Relaxed structures: TaNbN2

Biaxial strain was applied to TaNbN2 in the (0001) plane. Positive strain is tensile. The atoms and the rest of the lattice relaxed, so that the only stress is the imposed one.

TaNbN2 (P-6), -0.8% biaxial strain in the (0001) plane, relaxed in PBE (VASP):
{"group": "P-6", "cell": {"a": 5.194, "c": 5.854}, "sites": [["N", "6l", 0.3945, 0.0012, 0.2489], ["Nb", "1d", "1/3", "2/3", 0.5], ["Nb", "2g", 0, 0, 0.2484], ["Ta", "1c", "1/3", "2/3", 0], ["Ta", "1e", "2/3", "1/3", 0], ["Ta", "1f", "2/3", "1/3", 0.5]]}

TaNbN2 (P-6), -1.6% biaxial strain in the (0001) plane, relaxed in PBE (VASP):
{"group": "P-6", "cell": {"a": 5.152, "c": 5.882}, "sites": [["N", "6l", 0.3956, 0.0011, 0.249], ["Nb", "1d", "1/3", "2/3", 0.5], ["Nb", "2g", 0, 0, 0.2484], ["Ta", "1c", "1/3", "2/3", 0], ["Ta", "1e", "2/3", "1/3", 0], ["Ta", "1f", "2/3", "1/3", 0.5]]}

TaNbN2 (P-6), -2.4% biaxial strain in the (0001) plane, relaxed in PBE (VASP):
{"group": "P-6", "cell": {"a": 5.11, "c": 5.911}, "sites": [["N", "6l", 0.3966, 0.001, 0.2491], ["Nb", "1d", "1/3", "2/3", 0.5], ["Nb", "2g", 0, 0, 0.2485], ["Ta", "1c", "1/3", "2/3", 0], ["Ta", "1e", "2/3", "1/3", 0], ["Ta", "1f", "2/3", "1/3", 0.5]]}

TaNbN2 (P-6), -2.4% biaxial strain in the (0001) plane, other dimensions held, relaxed in PBE (VASP):
{"group": "P-6", "cell": {"a": 5.11, "c": 5.83}, "sites": [["N", "6l", 0.3964, 0.0009, 0.2492], ["Nb", "1d", "1/3", "2/3", 0.5], ["Nb", "2g", 0, 0, 0.2487], ["Ta", "1c", "1/3", "2/3", 0], ["Ta", "1e", "2/3", "1/3", 0], ["Ta", "1f", "2/3", "1/3", 0.5]]}
